Trigonal InB3Al4N8 from first principles

This crystal was modelled from InGa3Al4P8 (R3m; itself made from GaP by substitution) by replacing P by N, then replacing Ga by B.

VASP relaxed the cell in r2SCAN, with PBE PAW potentials (B, N, Al, In_d), a 520 eV cutoff, Gaussian smearing of 0.1 eV. A copy was also relaxed with PBEsol (VASP) and the machine-learned potential PET-OMat-S.

Computing times, on virtual CPUs of a shared Intel Xeon server
Method | k-points | One run
r2SCAN (VASP) | 9×9×9 | 5 min on 6 CPUs
PBEsol (VASP) | 9×9×9 | 2.1 min on 4 CPUs
PET-OMat-S | n/a | under 1 s on 1 CPU
One run is the wall time to compute the 16-atom cell from scratch, at fixed geometry with those k-points, plus any analysis of its bands, orbitals and charges, which differs between methods.

A machine-learned potential finds that this structure, once disturbed, distorts and gains at least 137 meV per atom.

data_InB3Al4N8
_symmetry_space_group_name_H-M 'R3m'
_symmetry_Int_Tables_number 160
_cell_length_a 2.967
_cell_length_b 2.967
_cell_length_c 58.675
_cell_angle_alpha 90
_cell_angle_beta 90
_cell_angle_gamma 120
loop_
_atom_site_label
_atom_site_fract_x
_atom_site_fract_y
_atom_site_fract_z
Al1 0 0 0.6157
Al2 0 0 0.5024
Al3 0 0 0.7572
Al4 0 0 0.3803
N1 0 0 0.9605
N2 0 0 0.5837
N3 0 0 0.2157
N4 0 0 0.8474
N5 0 0 0.4706
N6 0 0 0.1023
N7 0 0 0.7256
N8 0 0 0.3492
B1 0 0 0.2415
B2 0 0 0.8731
B3 0 0 0.128
In1 0 0 0.9969

Method | Band gap (eV) | Formation energy (eV/atom) | Volume per atom (Å³) | Bulk modulus (GPa)
r2SCAN | 1.17 | −0.934 | 9.32 | n/a
PBEsol | 0.78 | −0.857 | 9.31 | n/a
PET-OMat-S | n/a | −0.780 | 9.49 | 208

In r2SCAN the gap is direct; the valence edge is mainly N p; the conduction edge is mainly N p and N s.

At 0 K, PET-OMat-S finds it unstable, with imaginary vibration in a supercell of 64 atoms (down to 111i cm⁻¹).